Relaxed structures: MgZnO2

In MgZnO2, a fraction x of the Mg atoms was replaced by Cd. Every composition used one cell of 8 atoms with 2 of these sites, and the atoms and the lattice relaxed.

MgCdZn2O4 (Amm2), relaxed in PBEsol:
{"group": "Amm2", "cell": {"a": 3.313, "b": 7.836, "c": 8.247}, "sites": [["Cd", "2b", 0.5, 0, 0.8185], ["Mg", "2b", 0.5, 0, 0.1848], ["O", "2a", 0, 0, 0.3155], ["O", "2a", 0, 0, 0.6593], ["O", "4e", 0.5, 0.1891, 0.0182], ["Zn", "4d", 0, 0.1796, 0.4928]]}

CdZnO2 (Cmmm), relaxed in PBEsol:
{"group": "Cmmm", "cell": {"a": 7.891, "b": 8.699, "c": 3.367}, "sites": [["Cd", "4j", 0, 0.1854, 0.5], ["O", "4h", 0.1943, 0, 0.5], ["O", "4i", 0, 0.338, 0], ["Zn", "4g", 0.1784, 0.5, 0]]}
